Relaxed structures: Rb2NbCl6

In Rb2NbCl6, one Cl atom in 24 was replaced by S, Br or Te. All runs used one cell of 36 atoms, in which the atoms and the lattice relaxed.

S substituting for Cl in Rb2NbCl6 (Fm-3m), 1 in 24, relaxed in r2SCAN+SOC:
{"group": "P4mm", "cell": {"a": 10.065, "c": 10.136}, "sites": [["Cl", "1a", 0, 0, 0.2418], ["Cl", "1a", 0, 0, 0.7653], ["Cl", "1b", 0.5, 0.5, 0.2318], ["Cl", "2c", 0, 0.5, 0.263], ["Cl", "2c", 0, 0.5, 0.7398], ["Cl", "4e", 0, 0.2399, 0.0031], ["Cl", "4e", 0, 0.2601, 0.5011], ["Cl", "4f", 0.2394, 0.5, 0.502], ["Cl", "4f", 0.2599, 0.5, 0.9985], ["Nb", "1a", 0, 0, 0.0053], ["Nb", "1b", 0.5, 0.5, 0.9714], ["Nb", "2c", 0, 0.5, 0.5013], ["Rb", "4d", 0.2474, 0.2474, 0.752], ["Rb", "4d", 0.2578, 0.2578, 0.2487], ["S", "1b", 0.5, 0.5, 0.7551]]}

S substituting for Cl in Rb2NbCl6 (Fm-3m), 1 in 24, relaxed in HSE06 (doubtful: the cells may be in different spin or electronic states, so their differences needn't come from the stated change):
{"group": "P4mm", "cell": {"a": 10.17, "c": 10.41}, "sites": [["Cl", "1a", 0, 0, 0.2358], ["Cl", "1a", 0, 0, 0.7733], ["Cl", "1b", 0.5, 0.5, 0.2245], ["Cl", "2c", 0, 0.5, 0.2683], ["Cl", "2c", 0, 0.5, 0.7347], ["Cl", "4e", 0, 0.2354, 0.004], ["Cl", "4e", 0, 0.2621, 0.5011], ["Cl", "4f", 0.2353, 0.5, 0.5024], ["Cl", "4f", 0.2649, 0.5, 0.9978], ["Nb", "1a", 0, 0, 0.0067], ["Nb", "1b", 0.5, 0.5, 0.9708], ["Nb", "2c", 0, 0.5, 0.5013], ["Rb", "4d", 0.2422, 0.2422, 0.7474], ["Rb", "4d", 0.2557, 0.2557, 0.2518], ["S", "1b", 0.5, 0.5, 0.7624]]}

Br substituting for Cl in Rb2NbCl6 (Fm-3m), 1 in 24, relaxed in r2SCAN:
{"group": "P4mm", "cell": {"a": 10.086, "c": 10.116}, "sites": [["Br", "1b", 0.5, 0.5, 0.7496], ["Cl", "1a", 0, 0, 0.2398], ["Cl", "1a", 0, 0, 0.7613], ["Cl", "1b", 0.5, 0.5, 0.2429], ["Cl", "2c", 0, 0.5, 0.2599], ["Cl", "2c", 0, 0.5, 0.7382], ["Cl", "4e", 0, 0.2397, 0.0004], ["Cl", "4e", 0, 0.2602, 0.4995], ["Cl", "4f", 0.2392, 0.5, 0.4977], ["Cl", "4f", 0.2603, 0.5, 0.0036], ["Nb", "1a", 0, 0, 0.001], ["Nb", "1b", 0.5, 0.5, 0.0042], ["Nb", "2c", 0, 0.5, 0.4988], ["Rb", "4d", 0.2475, 0.2475, 0.7503], ["Rb", "4d", 0.2501, 0.2501, 0.2504]]}

Br substituting for Cl in Rb2NbCl6 (Fm-3m), 1 in 24, relaxed in PBEsol:
{"group": "P4mm", "cell": {"a": 9.971, "c": 9.987}, "sites": [["Br", "1b", 0.5, 0.5, 0.7478], ["Cl", "1a", 0, 0, 0.2413], ["Cl", "1a", 0, 0, 0.7599], ["Cl", "1b", 0.5, 0.5, 0.2439], ["Cl", "2c", 0, 0.5, 0.2585], ["Cl", "2c", 0, 0.5, 0.7397], ["Cl", "4e", 0, 0.2409, 0.0004], ["Cl", "4e", 0, 0.259, 0.4996], ["Cl", "4f", 0.2404, 0.5, 0.4978], ["Cl", "4f", 0.2592, 0.5, 0.0032], ["Nb", "1a", 0, 0, 0.0011], ["Nb", "1b", 0.5, 0.5, 0.0038], ["Nb", "2c", 0, 0.5, 0.4989], ["Rb", "4d", 0.2474, 0.2474, 0.7506], ["Rb", "4d", 0.25, 0.25, 0.2503]]}

Br substituting for Cl in Rb2NbCl6 (Fm-3m), 1 in 24, relaxed in r2SCAN+SOC:
{"group": "P4mm", "cell": {"a": 10.097, "c": 10.119}, "sites": [["Br", "1b", 0.5, 0.5, 0.7496], ["Cl", "1a", 0, 0, 0.2397], ["Cl", "1a", 0, 0, 0.7613], ["Cl", "1b", 0.5, 0.5, 0.2427], ["Cl", "2c", 0, 0.5, 0.26], ["Cl", "2c", 0, 0.5, 0.7381], ["Cl", "4e", 0, 0.2396, 0.0004], ["Cl", "4e", 0, 0.2603, 0.4996], ["Cl", "4f", 0.2389, 0.5, 0.4977], ["Cl", "4f", 0.2606, 0.5, 0.0035], ["Nb", "1a", 0, 0, 0.001], ["Nb", "1b", 0.5, 0.5, 0.0041], ["Nb", "2c", 0, 0.5, 0.4988], ["Rb", "4d", 0.2472, 0.2472, 0.7505], ["Rb", "4d", 0.2497, 0.2497, 0.2504]]}

Te substituting for Cl in Rb2NbCl6 (Fm-3m), 1 in 24, relaxed in r2SCAN:
{"group": "P4mm", "cell": {"a": 10.137, "c": 10.22}, "sites": [["Cl", "1a", 0, 0, 0.2426], ["Cl", "1a", 0, 0, 0.7685], ["Cl", "1b", 0.5, 0.5, 0.236], ["Cl", "2c", 0, 0.5, 0.2619], ["Cl", "2c", 0, 0.5, 0.7356], ["Cl", "4e", 0, 0.2385, 0.0047], ["Cl", "4e", 0, 0.2614, 0.5007], ["Cl", "4f", 0.2365, 0.5, 0.4944], ["Cl", "4f", 0.2613, 0.5, 0.0064], ["Nb", "1a", 0, 0, 0.0086], ["Nb", "1b", 0.5, 0.5, 0.9815], ["Nb", "2c", 0, 0.5, 0.4982], ["Rb", "4d", 0.24, 0.24, 0.7549], ["Rb", "4d", 0.2572, 0.2572, 0.2488], ["Te", "1b", 0.5, 0.5, 0.7317]]}

Te substituting for Cl in Rb2NbCl6 (Fm-3m), 1 in 24, relaxed in PBEsol:
{"group": "P4mm", "cell": {"a": 10.02, "c": 10.088}, "sites": [["Cl", "1a", 0, 0, 0.2449], ["Cl", "1a", 0, 0, 0.7682], ["Cl", "1b", 0.5, 0.5, 0.2341], ["Cl", "2c", 0, 0.5, 0.261], ["Cl", "2c", 0, 0.5, 0.7377], ["Cl", "4e", 0, 0.2396, 0.0054], ["Cl", "4e", 0, 0.2604, 0.5016], ["Cl", "4f", 0.238, 0.5, 0.4948], ["Cl", "4f", 0.26, 0.5, 0.0042], ["Nb", "1a", 0, 0, 0.0094], ["Nb", "1b", 0.5, 0.5, 0.9791], ["Nb", "2c", 0, 0.5, 0.4991], ["Rb", "4d", 0.2408, 0.2408, 0.7565], ["Rb", "4d", 0.2584, 0.2584, 0.2483], ["Te", "1b", 0.5, 0.5, 0.7257]]}

Te substituting for Cl in Rb2NbCl6 (Fm-3m), 1 in 24, relaxed in r2SCAN+SOC:
{"group": "P4mm", "cell": {"a": 10.142, "c": 10.222}, "sites": [["Cl", "1a", 0, 0, 0.2427], ["Cl", "1a", 0, 0, 0.7686], ["Cl", "1b", 0.5, 0.5, 0.236], ["Cl", "2c", 0, 0.5, 0.2618], ["Cl", "2c", 0, 0.5, 0.7356], ["Cl", "4e", 0, 0.2384, 0.0047], ["Cl", "4e", 0, 0.2615, 0.5005], ["Cl", "4f", 0.2366, 0.5, 0.4945], ["Cl", "4f", 0.2614, 0.5, 0.0063], ["Nb", "1a", 0, 0, 0.0087], ["Nb", "1b", 0.5, 0.5, 0.9815], ["Nb", "2c", 0, 0.5, 0.4982], ["Rb", "4d", 0.24, 0.24, 0.7549], ["Rb", "4d", 0.2573, 0.2573, 0.249], ["Te", "1b", 0.5, 0.5, 0.7316]]}

Te substituting for Cl in Rb2NbCl6 (Fm-3m), 1 in 24, relaxed in HSE06 (doubtful: the cells may be in different spin or electronic states, so their differences needn't come from the stated change):
{"group": "P4mm", "cell": {"a": 10.465, "c": 10.089}, "sites": [["Cl", "1a", 0, 0, 0.2424], ["Cl", "1a", 0, 0, 0.7689], ["Cl", "1b", 0.5, 0.5, 0.2336], ["Cl", "2c", 0, 0.5, 0.263], ["Cl", "2c", 0, 0.5, 0.7363], ["Cl", "4e", 0, 0.232, 0.0036], ["Cl", "4e", 0, 0.2685, 0.5012], ["Cl", "4f", 0.2304, 0.5, 0.4972], ["Cl", "4f", 0.2701, 0.5, 0.0039], ["Nb", "1a", 0, 0, 0.0095], ["Nb", "1b", 0.5, 0.5, 0.9769], ["Nb", "2c", 0, 0.5, 0.4992], ["Rb", "4d", 0.2389, 0.2389, 0.7527], ["Rb", "4d", 0.2614, 0.2614, 0.2525], ["Te", "1b", 0.5, 0.5, 0.7272]]}
